Relaxed structures: Ba3Mo2O7

Biaxial strain was applied to Ba3Mo2O7 in the (110) plane. Positive strain is tensile. Indices refer to the conventional cell of the ordered crystal (I4/mmm). The atoms and the rest of the lattice relaxed, so that the only stress is the imposed one.

Ba3Mo2O7 (I4/mmm), -1% biaxial strain in the (110) plane, relaxed in PBEsol (Quantum ESPRESSO):
{"group": "Fmmm", "cell": {"a": 5.63, "b": 5.73, "c": 21.038}, "sites": [["Ba", "4b", 0, 0, 0.5], ["Ba", "8i", 0, 0, 0.315], ["Mo", "8i", 0, 0, 0.0939], ["O", "4a", 0, 0, 0], ["O", "8i", 0, 0, 0.1901], ["O", "16j", 0.25, 0.25, 0.0945]]}

Ba3Mo2O7 (I4/mmm), -2% biaxial strain in the (110) plane, relaxed in PBEsol (Quantum ESPRESSO):
{"group": "Fmmm", "cell": {"a": 5.573, "b": 5.777, "c": 20.825}, "sites": [["Ba", "4b", 0, 0, 0.5], ["Ba", "8i", 0, 0, 0.3149], ["Mo", "8i", 0, 0, 0.0941], ["O", "4a", 0, 0, 0], ["O", "8i", 0, 0, 0.1907], ["O", "16j", 0.25, 0.25, 0.0947]]}

Ba3Mo2O7 (I4/mmm), -3% biaxial strain in the (110) plane, relaxed in PBEsol (Quantum ESPRESSO):
{"group": "Fmmm", "cell": {"a": 5.517, "b": 5.824, "c": 20.613}, "sites": [["Ba", "4b", 0, 0, 0.5], ["Ba", "8i", 0, 0, 0.3149], ["Mo", "8i", 0, 0, 0.0944], ["O", "4a", 0, 0, 0], ["O", "8i", 0, 0, 0.1914], ["O", "16j", 0.25, 0.25, 0.0948]]}

Ba3Mo2O7 (I4/mmm), -3% biaxial strain in the (110) plane, other dimensions held, relaxed in PBEsol (Quantum ESPRESSO):
{"group": "Fmmm", "cell": {"a": 5.517, "b": 5.687, "c": 20.613}, "sites": [["Ba", "4b", 0, 0, 0.5], ["Ba", "8i", 0, 0, 0.3143], ["Mo", "8i", 0, 0, 0.0946], ["O", "4a", 0, 0, 0], ["O", "8i", 0, 0, 0.1917], ["O", "16j", 0.25, 0.25, 0.095]]}
